Relaxed structures: Au5Sn

In Au5Sn, every Sn atom was replaced by Pd or Ag. Each began in the structure of Au5Sn, and the atoms and the lattice relaxed within its symmetry.

Au5Sn (R32), relaxed in optB86b-vdW (VASP):
{"group": "R32", "cell": {"a": 5.129, "c": 14.53}, "sites": [["Au", "6c", 0, 0, 0.3295], ["Au", "9e", 0, 0.6725, 0.5], ["Sn", "3a", 0, 0, 0]]}

Au5Sn (R32), relaxed in r2SCAN+D3(BJ)-ATM+SOC (our DFT code):
{"group": "R32", "cell": {"a": 5.093, "c": 14.447}, "sites": [["Au", "6c", 0, 0, 0.3298], ["Au", "9e", 0, 0.6718, 0.5], ["Sn", "3a", 0, 0, 0]]}

Au5Pd (R32), relaxed in r2SCAN (our DFT code):
{"group": "R32", "cell": {"a": 4.952, "c": 14.486}, "sites": [["Au", "6c", 0, 0, 0.3334], ["Au", "9e", 0, 0.6647, 0.5], ["Pd", "3a", 0, 0, 0]]}

Au5Pd (R32), relaxed in PBEsol (our DFT code):
{"group": "R32", "cell": {"a": 4.908, "c": 14.303}, "sites": [["Au", "6c", 0, 0, 0.3335], ["Au", "9e", 0, 0.6649, 0.5], ["Pd", "3a", 0, 0, 0]]}

Au5Pd (R32), relaxed in optB86b-vdW (VASP):
{"group": "R32", "cell": {"a": 4.953, "c": 14.442}, "sites": [["Au", "6c", 0, 0, 0.3335], ["Au", "9e", 0, 0.6647, 0.5], ["Pd", "3a", 0, 0, 0]]}

Au5Pd (R32), relaxed in r2SCAN+D3(BJ)-ATM+SOC (our DFT code):
{"group": "R32", "cell": {"a": 4.927, "c": 14.384}, "sites": [["Au", "6c", 0, 0, 0.3334], ["Au", "9e", 0, 0.6651, 0.5], ["Pd", "3a", 0, 0, 0]]}

Au5Ag (R32), relaxed in r2SCAN (our DFT code):
{"group": "R32", "cell": {"a": 5.003, "c": 14.544}, "sites": [["Ag", "3a", 0, 0, 0], ["Au", "6c", 0, 0, 0.3322], ["Au", "9e", 0, 0.6675, 0.5]]}

Au5Ag (R32), relaxed in PBEsol (our DFT code):
{"group": "R32", "cell": {"a": 4.954, "c": 14.363}, "sites": [["Ag", "3a", 0, 0, 0], ["Au", "6c", 0, 0, 0.3326], ["Au", "9e", 0, 0.6673, 0.5]]}

Au5Ag (R32), relaxed in optB86b-vdW (VASP):
{"group": "R32", "cell": {"a": 5.001, "c": 14.503}, "sites": [["Ag", "3a", 0, 0, 0], ["Au", "6c", 0, 0, 0.3326], ["Au", "9e", 0, 0.6672, 0.5]]}

Au5Ag (R32), relaxed in r2SCAN+D3(BJ)-ATM+SOC (our DFT code):
{"group": "R32", "cell": {"a": 4.976, "c": 14.434}, "sites": [["Ag", "3a", 0, 0, 0], ["Au", "6c", 0, 0, 0.3322], ["Au", "9e", 0, 0.6678, 0.5]]}
